Triclinic Zr4S2TeSe5 from first principles

This crystal was derived from Zr2SSe3 (Cm; itself made from ZrSe2 by substitution) by replacing 16.7% of the Se by Te in an ordered pattern.

How was it computed?
We optimised the atoms and lattice with plane-wave r2SCAN+D3(BJ) in our DFT code. We then ran G0W0@HSE06 (VASP) on the result.

Computing times, on virtual CPUs of a shared AMD EPYC server
Method | k-points | One run
r2SCAN+D3(BJ) (our DFT code) | 5×5×5 | 3 min on 2 CPUs
r2SCAN+D3(BJ) (GPAW) | 5×5×5 | not given
TASK (VASP) | 5×5×5 | not given
HSEsol+SOC (our DFT code) | 3×3×3 | 4.8 min on 8 CPUs
HSE06+D3(BJ) (our DFT code) | 5×5×5 | 3.1 min on 8 CPUs
G0W0@HSE06 (VASP) | 2×2×2 | not given
One run is the wall time to compute the 12-atom cell from scratch, at fixed geometry with those k-points, plus any analysis of its bands, orbitals and charges, which differs between methods.

The G0W0@HSE06 gap is rough, as its basis and k-mesh aren't fully converged. Spin-orbit coupling is left out of the properties listed below, though the crystal holds Te. The formation energy's elemental references include the S8 molecule.

Where are the atoms?
data_Zr4S2TeSe5
_symmetry_space_group_name_H-M 'P1'
_symmetry_Int_Tables_number 1
_cell_length_a 7.27
_cell_length_b 7.349
_cell_length_c 7.557
_cell_angle_alpha 105.63
_cell_angle_beta 104.33
_cell_angle_gamma 117.74
loop_
_atom_site_label
_atom_site_fract_x
_atom_site_fract_y
_atom_site_fract_z
S1 0.7169 0.9457 0.6682
S2 0.2197 0.4467 0.1693
Te1 0.8136 0.5251 0.33
Se1 0.2909 0.0454 0.8302
Se2 0.2019 0.4638 0.6696
Se3 0.702 0.9593 0.1686
Se4 0.2881 0.046 0.3319
Se5 0.7893 0.546 0.8319
Zr1 0.9973 0.0045 0.9985
Zr2 0.4938 0.5067 0.5006
Zr3 0.9959 0.0091 0.5035
Zr4 0.4904 0.5019 0.9977

What is known of its stability?
At 0 K, rVV10 in our DFT code finds no imaginary vibration at the zone centre. Its r2SCAN+D3(BJ) energy of mixing from Zr2SSe3 and Zr2STe3 in the Cm structure is +6 meV/atom.

What does the calculation predict?
Property | Method and value
Band gap (eV) | r2SCAN+D3(BJ) gives 0.40, G0W0@HSE06 gives 0.88
Formation energy (eV/atom) | r2SCAN+D3(BJ) gives −1.581
Volume per atom (Å³) | r2SCAN+D3(BJ) gives 25.79

In r2SCAN+D3(BJ) the gap is direct in this ordered cell; the valence edge is mainly Se p and Te p; the conduction edge is mainly Zr d. LDA in the program VASP disagrees on the band gap, giving 0.08 eV. Local-orbital LDA in the program SIESTA disagrees on the band gap, giving 0.11 eV. evGW0@PBEsol in the program VASP has no result, as it needs a gap in the underlying bands, and they have none.